Relaxed structures: FePtNi2

Biaxial strain was applied to FePtNi2 in the (100) plane. Positive strain is tensile. Indices refer to the conventional cell of the ordered crystal (Pmma). The atoms and the rest of the lattice relaxed, so that the only stress is the imposed one.

FePtNi2 (Pmma), -1.5% biaxial strain in the (100) plane, spin-polarized, relaxed in PBEsol (VASP):
{"group": "Pmma", "cell": {"a": 5.301, "b": 3.49, "c": 5.084}, "sites": [["Fe", "2e", 0.25, 0, 0.2286], ["Ni", "2b", 0, 0.5, 0], ["Ni", "2e", 0.25, 0, 0.7647], ["Pt", "2d", 0, 0.5, 0.5]]}

FePtNi2 (Pmma), +1.5% biaxial strain in the (100) plane, spin-polarized, relaxed in PBEsol (VASP):
{"group": "Pmma", "cell": {"a": 5.182, "b": 3.596, "c": 5.238}, "sites": [["Fe", "2e", 0.25, 0, 0.228], ["Ni", "2b", 0, 0.5, 0], ["Ni", "2e", 0.25, 0, 0.7649], ["Pt", "2d", 0, 0.5, 0.5]]}

FePtNi2 (Pmma), +3% biaxial strain in the (100) plane, spin-polarized, relaxed in PBEsol (VASP):
{"group": "Pmma", "cell": {"a": 5.135, "b": 3.649, "c": 5.316}, "sites": [["Fe", "2e", 0.25, 0, 0.2278], ["Ni", "2b", 0, 0.5, 0], ["Ni", "2e", 0.25, 0, 0.765], ["Pt", "2d", 0, 0.5, 0.5]]}

FePtNi2 (Pmma), +3% biaxial strain in the (100) plane, other dimensions held, spin-polarized, relaxed in PBEsol (VASP):
{"group": "Pmma", "cell": {"a": 5.236, "b": 3.649, "c": 5.316}, "sites": [["Fe", "2e", 0.25, 0, 0.2286], ["Ni", "2b", 0, 0.5, 0], ["Ni", "2e", 0.25, 0, 0.7649], ["Pt", "2d", 0, 0.5, 0.5]]}
